Relaxed structures: Ta2V2Si4As3P

In Ta2V2Si4As3P, every Ta atom was replaced by Ti or Nb. Each began in the structure of Ta2V2Si4As3P, and the atoms and the lattice relaxed within its symmetry.

Ta2V2Si4As3P (I4mm), relaxed in MS1 (VASP):
{"group": "I4mm", "cell": {"a": 4.836, "c": 15.184}, "sites": [["As", "2a", 0, 0, 0.6825], ["As", "4b", 0, 0.5, 0.0734], ["P", "2a", 0, 0, 0.183], ["Si", "8c", 0.2498, 0.2498, 0.8686], ["Ta", "2a", 0, 0, 0.0025], ["Ta", "2a", 0, 0, 0.5008], ["V", "4b", 0, 0.5, 0.2446]]}

Ta2V2Si4As3P (I4mm), relaxed in r2SCAN+SOC (our DFT code):
{"group": "I4mm", "cell": {"a": 4.851, "c": 15.232}, "sites": [["As", "2a", 0, 0, 0.6834], ["As", "4b", 0, 0.5, 0.0726], ["P", "2a", 0, 0, 0.1841], ["Si", "8c", 0.2499, 0.2499, 0.8684], ["Ta", "2a", 0, 0, 0.0021], ["Ta", "2a", 0, 0, 0.5006], ["V", "4b", 0, 0.5, 0.2451]]}

Ti2V2Si4As3P (I4mm), relaxed in PBEsol (our DFT code):
{"group": "I4mm", "cell": {"a": 4.779, "c": 15.132}, "sites": [["As", "2a", 0, 0, 0.6806], ["As", "4b", 0, 0.5, 0.0709], ["P", "2a", 0, 0, 0.1818], ["Si", "8c", 0.2499, 0.2499, 0.87], ["Ti", "2a", 0, 0, 0.0042], ["Ti", "2a", 0, 0, 0.5025], ["V", "4b", 0, 0.5, 0.2443]]}

Ti2V2Si4As3P (I4mm), relaxed in MS1 (VASP):
{"group": "I4mm", "cell": {"a": 4.804, "c": 15.238}, "sites": [["As", "2a", 0, 0, 0.6806], ["As", "4b", 0, 0.5, 0.0716], ["P", "2a", 0, 0, 0.1818], ["Si", "8c", 0.2499, 0.2499, 0.8695], ["Ti", "2a", 0, 0, 0.0045], ["Ti", "2a", 0, 0, 0.5027], ["V", "4b", 0, 0.5, 0.2441]]}

Ti2V2Si4As3P (I4mm), relaxed in r2SCAN+SOC (our DFT code):
{"group": "I4mm", "cell": {"a": 4.812, "c": 15.249}, "sites": [["As", "2a", 0, 0, 0.6814], ["As", "4b", 0, 0.5, 0.0702], ["P", "2a", 0, 0, 0.183], ["Si", "8c", 0.2499, 0.2499, 0.8697], ["Ti", "2a", 0, 0, 0.0042], ["Ti", "2a", 0, 0, 0.5025], ["V", "4b", 0, 0.5, 0.2444]]}

Nb2V2Si4As3P (I4mm), relaxed in PBEsol (our DFT code):
{"group": "I4mm", "cell": {"a": 4.813, "c": 15.209}, "sites": [["As", "2a", 0, 0, 0.6831], ["As", "4b", 0, 0.5, 0.0736], ["Nb", "2a", 0, 0, 0.002], ["Nb", "2a", 0, 0, 0.5005], ["P", "2a", 0, 0, 0.1839], ["Si", "8c", 0.2499, 0.2499, 0.8681], ["V", "4b", 0, 0.5, 0.2451]]}

Nb2V2Si4As3P (I4mm), relaxed in MS1 (VASP):
{"group": "I4mm", "cell": {"a": 4.838, "c": 15.24}, "sites": [["As", "2a", 0, 0, 0.6827], ["As", "4b", 0, 0.5, 0.0737], ["Nb", "2a", 0, 0, 0.0025], ["Nb", "2a", 0, 0, 0.5008], ["P", "2a", 0, 0, 0.1835], ["Si", "8c", 0.2499, 0.2499, 0.8683], ["V", "4b", 0, 0.5, 0.2447]]}

Nb2V2Si4As3P (I4mm), relaxed in r2SCAN+SOC (our DFT code):
{"group": "I4mm", "cell": {"a": 4.851, "c": 15.284}, "sites": [["As", "2a", 0, 0, 0.6836], ["As", "4b", 0, 0.5, 0.0728], ["Nb", "2a", 0, 0, 0.0019], ["Nb", "2a", 0, 0, 0.5005], ["P", "2a", 0, 0, 0.1846], ["Si", "8c", 0.2499, 0.2499, 0.8681], ["V", "4b", 0, 0.5, 0.2452]]}

Nb2V2Si4As3P (I4mm), relaxed in HSE06 (our DFT code):
{"group": "I4mm", "cell": {"a": 4.828, "c": 15.137}, "sites": [["As", "2a", 0, 0, 0.6835], ["As", "4b", 0, 0.5, 0.0735], ["Nb", "2a", 0, 0, 0.0023], ["Nb", "2a", 0, 0, 0.5008], ["P", "2a", 0, 0, 0.1844], ["Si", "8c", 0.2499, 0.2499, 0.8679], ["V", "4b", 0, 0.5, 0.2449]]}
